Relaxed structures: Ca2CdAs2

Films of Ca2CdAs2 were cut with (010), (100) or (110) faces. Each has the bulk's composition, and bare surfaces. The in-plane lattice was held at the bulk's, and all atoms relaxed.

Ca2CdAs2 (Cmc21), relaxed in HSE06:
{"group": "Cmc2_1", "cell": {"a": 4.318, "b": 16.448, "c": 7.231}, "sites": [["As", "4a", 0, 0.1804, 0.7657], ["As", "4a", 0, 0.4361, 0.7881], ["Ca", "4a", 0, 0.034, 0.9986], ["Ca", "4a", 0, 0.2004, 0.3452], ["Cd", "4a", 0, 0.4018, 0.1616]]}

The (010) surface of Ca2CdAs2 (Cmc21), 16.2 Å film, relaxed in HSE06:
20
Lattice="7.2288 0 0 0 4.3172 0 0 0 27.625" pbc="T T F"
Ca 2.62 2.159 6.75
As 5.48 2.159 6.677
Cd 4.872 0 8.014
As 2.058 0 8.622
Ca 7.127 2.159 9.119
Ca 3.64 2.159 10.251
As 5.672 0 10.796
Cd 1.114 0 11.322
As 1.924 2.159 12.63
Ca 6.107 2.159 13.014
Ca 2.492 0 14.611
As 5.539 0 14.995
Cd 4.728 2.159 16.303
As 2.058 2.159 16.829
Ca 0.026 0 17.374
Ca 3.512 0 18.506
As 5.673 2.159 19.003
Cd 1.258 2.159 19.611
As 1.866 0 20.948
Ca 6.235 0 20.875

The (010) surface of Ca2CdAs2 (Cmc21), 16.2 Å film, relaxed in PBEsol:
20
Lattice="7.0726 0 0 0 4.2826 0 0 0 27.625" pbc="T T F"
Ca 2.543 2.141 6.817
As 5.392 2.141 6.751
Cd 4.766 0 8.091
As 2.004 0 8.679
Ca 6.976 2.141 9.201
Ca 3.555 2.141 10.272
As 5.531 0 10.847
Cd 1.104 0 11.359
As 1.912 2.141 12.661
Ca 5.956 2.141 13.017
Ca 2.42 0 14.608
As 5.448 0 14.964
Cd 4.641 2.141 16.266
As 1.995 2.141 16.778
Ca 0.019 0 17.353
Ca 3.44 0 18.424
As 5.54 2.141 18.946
Cd 1.23 2.141 19.534
Ca 6.079 0 20.808
As 1.856 0 20.874

The (010) surface of Ca2CdAs2 (Cmc21), 16.2 Å film, relaxed in r2SCAN:
20
Lattice="7.2071 0 0 0 4.3077 0 0 0 27.625" pbc="T T F"
As 5.47 2.154 6.693
Ca 2.609 2.154 6.759
Cd 4.855 0 8.031
As 2.051 0 8.631
Ca 7.106 2.154 9.13
Ca 3.627 2.154 10.259
As 5.652 0 10.805
Cd 1.112 0 11.323
As 1.921 2.154 12.637
Ca 6.089 2.154 13.016
Ca 2.486 0 14.609
As 5.525 0 14.988
Cd 4.716 2.154 16.302
As 2.049 2.154 16.82
Ca 0.024 0 17.366
Ca 3.503 0 18.495
As 5.655 2.154 18.994
Cd 1.252 2.154 19.594
As 1.866 0 20.932
Ca 6.212 0 20.866

The (100) surface of Ca2CdAs2 (Cmc21), 8.6 Å film, relaxed in HSE06:
40
Lattice="7.2288 0 0 0 16.4569 0 0 0 19.4251" pbc="T T F"
As 1.72 5.853 6.215
As 5.335 10.604 6.215
Cd 4.638 1.188 6.439
Cd 1.024 15.269 6.439
As 2.041 1.223 6.546
As 5.656 15.234 6.546
Ca 3.684 7.893 6.65
Ca 0.07 8.564 6.65
Ca 6.355 4.886 6.794
Ca 2.74 11.571 6.794
Ca 2.537 3.436 8.419
Ca 6.152 13.021 8.419
As 5.469 2.928 8.527
As 1.855 13.529 8.527
Ca 0 0.645 8.628
Ca 3.615 15.812 8.628
Cd 1.245 6.611 8.709
As 5.697 7.088 8.652
As 2.082 9.368 8.652
Cd 4.859 9.846 8.709
Cd 4.859 1.618 10.716
Cd 1.245 14.839 10.716
As 2.082 1.14 10.773
Ca 3.615 7.584 10.797
Ca 0 8.873 10.797
As 5.697 15.317 10.773
As 1.855 5.301 10.898
As 5.469 11.156 10.898
Ca 6.152 4.793 11.006
Ca 2.537 11.664 11.006
Ca 2.74 3.342 12.631
Ca 6.355 13.114 12.631
Ca 0.07 0.335 12.775
Ca 3.684 16.122 12.775
As 5.656 7.006 12.879
As 2.041 9.451 12.879
Cd 1.024 7.04 12.986
Cd 4.638 9.416 12.986
As 5.335 2.376 13.21
As 1.72 14.081 13.21

The (100) surface of Ca2CdAs2 (Cmc21), 8.6 Å film, relaxed in PBEsol:
40
Lattice="7.0726 0 0 0 16.2439 0 0 0 19.4251" pbc="T T F"
As 1.711 5.738 6.229
As 5.247 10.505 6.229
Cd 4.556 1.218 6.517
Cd 1.019 15.026 6.517
As 1.966 1.215 6.564
As 5.503 15.029 6.564
Ca 3.617 7.803 6.651
Ca 0.08 8.441 6.651
Ca 6.181 4.81 6.775
Ca 2.644 11.434 6.775
Ca 2.46 3.397 8.434
Ca 5.996 12.847 8.434
As 5.382 2.912 8.568
As 5.568 6.986 8.65
As 2.032 9.258 8.65
As 1.846 13.332 8.568
Ca 7.07 0.611 8.659
Cd 1.227 6.518 8.694
Cd 4.764 9.726 8.694
Ca 3.534 15.633 8.659
Cd 4.764 1.604 10.731
Cd 1.227 14.64 10.731
As 2.032 1.136 10.775
Ca 3.534 7.511 10.766
Ca 7.07 8.733 10.766
As 5.568 15.108 10.775
As 1.846 5.21 10.857
As 5.382 11.034 10.857
Ca 5.996 4.725 10.991
Ca 2.46 11.519 10.991
Ca 2.644 3.312 12.65
Ca 6.181 12.932 12.65
Ca 0.08 0.319 12.774
Ca 3.617 15.925 12.774
Cd 1.019 6.904 12.908
As 5.503 6.907 12.861
As 1.966 9.337 12.861
Cd 4.556 9.34 12.908
As 5.247 2.383 13.196
As 1.711 13.86 13.196

The (100) surface of Ca2CdAs2 (Cmc21), 8.6 Å film, relaxed in r2SCAN:
40
Lattice="7.2071 0 0 0 16.4181 0 0 0 19.4251" pbc="T T F"
As 1.73 5.816 6.227
As 5.333 10.602 6.227
Cd 4.624 1.197 6.474
Cd 1.021 15.221 6.474
As 2.028 1.217 6.566
As 5.631 15.201 6.566
Ca 3.675 7.872 6.654
Ca 0.072 8.546 6.654
Ca 6.327 4.863 6.782
Ca 2.723 11.555 6.782
Ca 2.529 3.438 8.413
Ca 6.133 12.98 8.413
As 5.461 2.929 8.544
As 1.857 13.489 8.544
Ca 7.205 0.643 8.645
As 5.678 7.067 8.643
As 2.074 9.351 8.643
Ca 3.601 15.775 8.645
Cd 1.236 6.592 8.703
Cd 4.84 9.826 8.703
Cd 4.84 1.617 10.722
Cd 1.236 14.801 10.722
As 2.074 1.142 10.782
Ca 3.601 7.566 10.78
Ca 7.205 8.852 10.78
As 5.678 15.276 10.782
As 1.857 5.28 10.881
As 5.461 11.138 10.881
Ca 6.133 4.771 11.012
Ca 2.529 11.647 11.012
Ca 2.723 3.346 12.643
Ca 6.327 13.072 12.643
Ca 0.072 0.337 12.771
Ca 3.675 16.081 12.771
As 5.631 6.992 12.859
As 2.028 9.426 12.859
Cd 1.021 7.012 12.951
Cd 4.624 9.406 12.951
As 5.333 2.393 13.198
As 1.73 14.026 13.198

The (110) surface of Ca2CdAs2 (Cmc21), 12.4 Å film, relaxed in HSE06:
30
Lattice="7.2288 0 0 0 8.5069 0 0 0 25.1593" pbc="T T F"
Ca 3.433 8.07 6.7
As 1.918 5.751 6.933
Ca 6.366 5.497 7.409
As 2.102 1.661 8.136
Cd 4.702 2.051 8.273
Cd 1.155 7.61 8.707
As 5.666 8.066 8.652
Ca 2.516 4.409 9.486
As 5.631 4 9.7
Ca 0.062 1.656 10.35
Ca 3.548 0.486 10.739
As 1.827 6.745 11.255
Ca 6.106 6.454 11.372
Cd 4.761 3.229 12.122
As 2.096 2.662 12.329
As 5.71 0.656 12.83
Cd 1.146 0.09 13.037
Ca 2.491 5.371 13.787
As 5.441 5.08 13.904
Ca 7.162 2.832 14.42
Ca 3.677 1.663 14.81
As 2.016 7.825 15.459
Ca 6.13 7.416 15.673
As 2.052 3.759 16.508
Cd 4.769 4.215 16.452
Cd 1.087 1.268 16.886
As 5.716 1.657 17.023
Ca 2.751 6.328 17.75
As 5.533 6.074 18.227
Ca 7.048 3.756 18.459

The (110) surface of Ca2CdAs2 (Cmc21), 12.4 Å film, relaxed in PBEsol:
30
Lattice="7.0726 0 0 0 8.3995 0 0 0 25.1593" pbc="T T F"
Ca 3.363 7.982 6.718
As 1.911 5.641 6.984
Ca 6.199 5.405 7.432
As 2.014 1.642 8.146
Cd 4.602 2.036 8.289
Cd 1.15 7.48 8.749
As 5.534 7.945 8.686
Ca 2.44 4.33 9.54
As 5.548 3.948 9.734
Ca 0.048 1.588 10.372
Ca 3.474 0.511 10.738
As 1.823 6.649 11.268
Ca 5.955 6.37 11.374
Cd 4.676 3.187 12.129
As 2.03 2.652 12.316
As 5.566 0.625 12.844
Cd 1.139 0.089 13.03
Ca 2.418 5.306 13.785
As 5.359 5.027 13.891
Ca 7.01 2.765 14.421
Ca 3.585 1.689 14.787
As 2.012 7.729 15.425
Ca 5.977 7.346 15.619
Cd 4.687 4.196 16.41
As 1.997 3.731 16.473
Cd 1.065 1.24 16.871
As 5.551 1.634 17.013
Ca 2.662 6.271 17.727
As 5.448 6.035 18.175
Ca 6.9 3.694 18.441

The (110) surface of Ca2CdAs2 (Cmc21), 12.4 Å film, relaxed in r2SCAN:
30
Lattice="7.2071 0 0 0 8.4869 0 0 0 25.1593" pbc="T T F"
Ca 3.422 8.063 6.704
As 1.92 5.737 6.949
Ca 6.341 5.479 7.414
As 2.088 1.66 8.151
Cd 4.686 2.048 8.282
Cd 1.153 7.589 8.718
As 5.647 8.044 8.659
Ca 2.507 4.396 9.498
As 5.616 3.994 9.71
Ca 0.057 1.649 10.352
Ca 3.539 0.492 10.741
As 1.832 6.728 11.259
Ca 6.089 6.439 11.374
Cd 4.749 3.217 12.127
As 2.086 2.662 12.327
As 5.689 0.648 12.832
Cd 1.145 0.094 13.032
Ca 2.485 5.359 13.786
As 5.435 5.069 13.9
Ca 7.142 2.818 14.418
Ca 3.66 1.662 14.807
As 2.012 7.804 15.449
Ca 6.111 7.402 15.661
Cd 4.757 4.209 16.442
As 2.043 3.753 16.5
Cd 1.082 1.262 16.877
As 5.692 1.65 17.008
Ca 2.737 6.318 17.746
As 5.524 6.06 18.21
Ca 7.025 3.734 18.455
